Computed properties of Pb6Sn2Se3Te5 (Amm2)

The starting structure is that of Pb3SnTe4 (P4/mmm), with 3/8 of the Te replaced by Se in one ordered arrangement.

VASP relaxed the cell in PBEsol, with PBE PAW potentials (Se, Sn_d, Te, Pb_d), a 450 eV cutoff, Gaussian smearing of 0.02 eV. A copy was also relaxed with the machine-learned potential PET-OMat-S.

Computing times, on virtual CPUs of a shared server
Method | k-points | One run
PBEsol (VASP) | 6×3×3 | 3.7 min on 12 CPUs
HSE06 (VASP) | 3×2×2 | 12 min on 8 CPUs
PET-OMat-S | n/a | under 1 s on 1 CPU
One run is the wall time to compute the 16-atom cell from scratch, at fixed geometry with those k-points, plus any analysis of its bands, orbitals and charges, which differs between methods.

Formation energy (eV/atom): PBEsol gives −0.404, PET-OMat-S gives −0.432
Volume per atom (Å³): PBEsol gives 30.95, PET-OMat-S gives 32.86

It has no band gap in PBEsol. The tight-binding model GFN1-xTB disagrees on the volume per atom, giving 27.31 Å³.

At 0 K, PET-OMat-S finds it unstable, with imaginary vibration at the zone centre (down to 34i cm⁻¹).

data_Pb6Sn2Se3Te5
_symmetry_space_group_name_H-M 'Amm2'
_symmetry_Int_Tables_number 38
_cell_length_a 4.442
_cell_length_b 8.882
_cell_length_c 25.098
_cell_angle_alpha 90
_cell_angle_beta 90
_cell_angle_gamma 90
loop_
_atom_site_label
_atom_site_fract_x
_atom_site_fract_y
_atom_site_fract_z
Se1 0.5 0.2503 0.2495
Se2 0 0 0.1241
Sn1 0 0 0.0048
Sn2 0 0 0.5002
Te1 0 0 0.8793
Te2 0.5 0.2504 0.0002
Te3 0 0 0.6238
Te4 0 0 0.3745
Pb1 0.5 0.2382 0.1279
Pb2 0 0 0.7505
Pb3 0.5 0.2504 0.3703
Pb4 0 0 0.247